Rh4BiP3S4 (R3)

This crystal was modelled from RhBiS (P213) by replacing 75% of the Bi by P in an ordered pattern.

VASP relaxed the cell in HSE06, with PBE PAW potentials (P, S, Rh_pv, Bi_d), a 450 eV cutoff, Gaussian smearing of 0.02 eV, 25% exact exchange screened at 0.2 1/Å, and energies, forces and stresses corrected to twice the k-points along each axis by r2SCAN's change. A copy was also relaxed with r2SCAN (VASP) and the machine-learned potential MACE-MPA-0+D3(BJ).

Computing times, on virtual CPUs of a shared Intel Xeon server
Method | k-points | One run
HSE06 (VASP) | 2×2×2 | 5.5 min on 4 CPUs
r2SCAN (VASP) | 4×4×4 | 2.5 min on 1 CPU
SCAN+rVV10 (VASP) | 4×4×4 | 4.5 min on 1 CPU
mBJ (VASP) | 4×4×4 | 13 min on 1 CPU
PBE0 (VASP) | 3×3×3 | 9.8 min on 8 CPUs
MACE-MPA-0+D3(BJ) | n/a | under 1 s on 1 CPU
One run is the wall time to compute the 12-atom cell from scratch, at fixed geometry with those k-points, plus any analysis of its bands, orbitals and charges, which differs between methods. Semilocal runs correct the energies, forces and stresses of HSE06 (VASP) for a coarse k-mesh, and a single run's time leaves them out.

Spin-orbit coupling is left out of the properties listed below, though the crystal holds Bi. The formation energy's elemental references include orthorhombic P and the S8 molecule. Optical values are for the mean permittivity over polarisations, from direct transitions, broadened by 0.1 eV or more, and lack excitons, local fields and phonons. They have a k-mesh of their own (6×6×6), which can leave them a few per cent off. For HSE06 they come from its own bands, often on a coarser mesh. The onset of absorption is not the band gap. In tests on known crystals, it was typically 23% too low in PBEsol and 8% too low in r2SCAN, but 9% too high with the hybrid HSE06. The HSE06 k-mesh is coarse, which can put its gap about 0.1 eV off.

Trigonal, R3 (No. 146, hexagonal axes), with a = 8.257 Å, c = 9.758 Å
S 9b (0.2689, 0.2434, 0.129), 3a (0, 0, 0.627)
Rh 9b (0.1671, 0.3512, 0.333), 3a (0, 0, 0.996)
P 9b (0.4096, 0.0963, 0.205)
Bi 3a (0, 0, 0.376)

Property | Method and value
Band gap (eV) | HSE06 gives 1.68, r2SCAN gives 1.11
Formation energy (eV/atom) | HSE06 gives −0.774, r2SCAN gives −0.674, MACE-MPA-0+D3(BJ) gives −0.697
Volume per atom (Å³) | HSE06 gives 16.00, r2SCAN gives 16.38, MACE-MPA-0+D3(BJ) gives 16.30
Onset of strong absorption (10 per μm), in eV | HSE06 gives 2.14, r2SCAN gives 1.59

In HSE06 the gap is indirect. PBE0 typically makes a semiconductor's gap 0.5 eV too wide. The hybrid PBE0 in the program VASP disagrees on the band gap, giving 2.32 eV.

At 0 K, MACE-MPA-0+D3(BJ) finds no imaginary vibration at the zone centre. Its HSE06 energy of mixing from RhBiS and RhPS in the P213 structure is +98 meV/atom.